Relaxed structures: CsRbTeF6

In CsRbTeF6, every Te atom was replaced by S, Se or W. Each began in the structure of CsRbTeF6, and the atoms and the lattice relaxed within its symmetry.

CsRbTeF6 (P3), relaxed in OFR2 (VASP):
{"group": "P3", "cell": {"a": 6.57, "c": 4.384}, "sites": [["Cs", "1a", 0, 0, 0.0034], ["F", "3d", 0.0246, 0.5677, 0.1063], ["F", "3d", 0.4048, 0.1634, 0.5332], ["Rb", "1b", "1/3", "2/3", 0.6056], ["Te", "1c", "2/3", "1/3", 0.2374]]}

CsRbSF6 (P3m1), unstable to distortion according to a learned potential, relaxed in PBEsol (our DFT code):
{"group": "P3m1", "cell": {"a": 6.124, "c": 4.759}, "sites": [["Cs", "1a", 0, 0, 0.0162], ["F", "3d", 0.404, 0.202, 0.5163], ["F", "3d", 0.5014, 0.0028, 0.1021], ["Rb", "1b", "1/3", "2/3", 0.5961], ["S", "1c", "2/3", "1/3", 0.2974]]}

CsRbSF6 (P3m1), unstable to distortion according to a learned potential, relaxed in OFR2 (VASP):
{"group": "P3m1", "cell": {"a": 6.123, "c": 4.609}, "sites": [["Cs", "1a", 0, 0, 0.0137], ["F", "3d", 0.0056, 0.5028, 0.0988], ["F", "3d", 0.4072, 0.2036, 0.5202], ["Rb", "1b", "1/3", "2/3", 0.5999], ["S", "1c", "2/3", "1/3", 0.2945]]}

CsRbSF6 (P3m1), unstable to distortion according to a learned potential, relaxed in HSE06 (our DFT code):
{"group": "P3m1", "cell": {"a": 6.38, "c": 4.622}, "sites": [["Cs", "1a", 0, 0, 0.0236], ["F", "3d", 0.004, 0.502, 0.107], ["F", "3d", 0.4274, 0.2137, 0.5063], ["Rb", "1b", "1/3", "2/3", 0.6076], ["S", "1c", "2/3", "1/3", 0.2939]]}

CsRbSeF6 (P3m1), relaxed in PBEsol (our DFT code) (doubtful: two programs disagree under PBEsol):
{"group": "P3m1", "cell": {"a": 6.129, "c": 4.956}, "sites": [["Cs", "1a", 0, 0, 0.0078], ["F", "3d", 0.3678, 0.1839, 0.5267], ["F", "3d", 0.5088, 0.0177, 0.0944], ["Rb", "1b", "1/3", "2/3", 0.5895], ["Se", "1c", "2/3", "1/3", 0.3043]]}

CsRbSeF6 (P3m1), relaxed in OFR2 (VASP):
{"group": "P3m1", "cell": {"a": 6.11, "c": 4.815}, "sites": [["Cs", "1a", 0, 0, 0.0106], ["F", "3d", 0.3726, 0.1863, 0.5302], ["F", "3d", 0.5032, 0.0064, 0.0902], ["Rb", "1b", "1/3", "2/3", 0.5959], ["Se", "1c", "2/3", "1/3", 0.2973]]}

CsRbSeF6 (P3m1), relaxed in HSE06 (our DFT code):
{"group": "P3m1", "cell": {"a": 6.322, "c": 4.843}, "sites": [["Cs", "1a", 0, 0, 0.0112], ["F", "3d", 0.3983, 0.1992, 0.5202], ["F", "3d", 0.5011, 0.0023, 0.1018], ["Rb", "1b", "1/3", "2/3", 0.5981], ["Se", "1c", "2/3", "1/3", 0.2895]]}

CsRbWF6 (P3m1), relaxed in PBEsol (our DFT code):
{"group": "P3m1", "cell": {"a": 6.174, "c": 4.841}, "sites": [["Cs", "1a", 0, 0, 0.0114], ["F", "3d", 0.3582, 0.1791, 0.5265], ["F", "3d", 0.5102, 0.0205, 0.0893], ["Rb", "1b", "1/3", "2/3", 0.6008], ["W", "1c", "2/3", "1/3", 0.3052]]}

CsRbWF6 (P3m1), relaxed in OFR2 (VASP):
{"group": "P3m1", "cell": {"a": 6.167, "c": 4.716}, "sites": [["Cs", "1a", 0, 0, 0.013], ["F", "3d", 0.3545, 0.1773, 0.5285], ["F", "3d", 0.5078, 0.0156, 0.0869], ["Rb", "1b", "1/3", "2/3", 0.6015], ["W", "1c", "2/3", "1/3", 0.3041]]}

CsRbWF6 (P3m1), relaxed in HSE06 (our DFT code):
{"group": "P3m1", "cell": {"a": 6.413, "c": 4.775}, "sites": [["Cs", "1a", 0, 0, 0.9956], ["F", "3d", 0.356, 0.178, 0.5034], ["F", "3d", 0.5098, 0.0196, 0.116], ["Rb", "1b", "1/3", "2/3", 0.6033], ["W", "1c", "2/3", "1/3", 0.3077]]}
